Monoclinic Ta4C2Se3S from first principles

Ta4C2Se3S was modelled from Ta2CS2 (R-3m) by replacing 75% of the S by Se in an ordered pattern.

How was it computed?
r2SCAN+D3(BJ): meta-GGA DFT (our DFT code), gave the structure
HSE06+D3(BJ): hybrid DFT (our DFT code), relaxed for itself
rVV10: plane-wave DFT (our DFT code), relaxed for itself

Computing times, on virtual CPUs of a shared AMD EPYC server
Method | k-points | One run
r2SCAN+D3(BJ) (our DFT code) | 10×6×4 | 2.5 min on 1 CPU
r2SCAN+D3(BJ) (VASP) | 10×6×4 | not given
rVV10 (our DFT code) | 10×6×4 | 85 s on 1 CPU
OFR2 (VASP) | 10×6×4 | not given
r2SCAN (our DFT code) | 10×6×4 | 2.1 min on 2 CPUs
HSE06+D3(BJ) (our DFT code) | 10×6×4 | 2.5 min on 6 CPUs
One run is the wall time to compute the 10-atom cell from scratch, at fixed geometry with those k-points, plus any analysis of its bands, orbitals and charges, which differs between methods.

The formation energy's elemental references include diamond-cubic C and the S8 molecule. HSE06+D3(BJ) (our DFT code): In tests on layered crystals, this functional made a layer's own lattice about 1% too small, and put the layers about 3% too close. HSE06+D3(BJ) tends to make a metal's bands too wide and its moments too large, so a GGA is often nearer to measurement. The density of states is a broadened average over interpolated bands, and can be 20% or more from the value at the Fermi level itself.

What does the calculation predict?
Property | Method and value
Formation energy (eV/atom) | r2SCAN+D3(BJ) gives −0.979, HSE06+D3(BJ) gives −0.995, rVV10 gives −0.803
Volume per atom (Å³) | r2SCAN+D3(BJ) gives 16.94, HSE06+D3(BJ) gives 15.94, rVV10 gives 17.55
Density of states within 0.4 eV of E_F (states/eV per atom) | r2SCAN+D3(BJ) gives 0.22, HSE06+D3(BJ) gives 0.18, rVV10 gives 0.24

It has no band gap in r2SCAN+D3(BJ), and the states at the Fermi level are mainly Ta d and Se p. It has none in HSE06+D3(BJ) either.

Where are the atoms?
The crystal is monoclinic (Pm). Its primitive cell in extended XYZ format, in Å:
10
Lattice="1.6524 2.8621 0 4.9619 -2.8647 0.0014 -1.6559 0.956 -8.9486" pbc="T T T"
C 4.96 -2.864 -0.004
C 3.309 -0.002 -0.016
Se 3.305 -1.908 -2.938
Se 0.002 -0.001 -6.033
Se 3.301 0.002 -6.042
S 1.654 0.953 -2.776
Ta 0.003 1.906 -7.807
Ta 1.651 -0.953 -7.819
Ta 4.973 -0.963 -1.177
Ta 1.64 -0.947 -1.175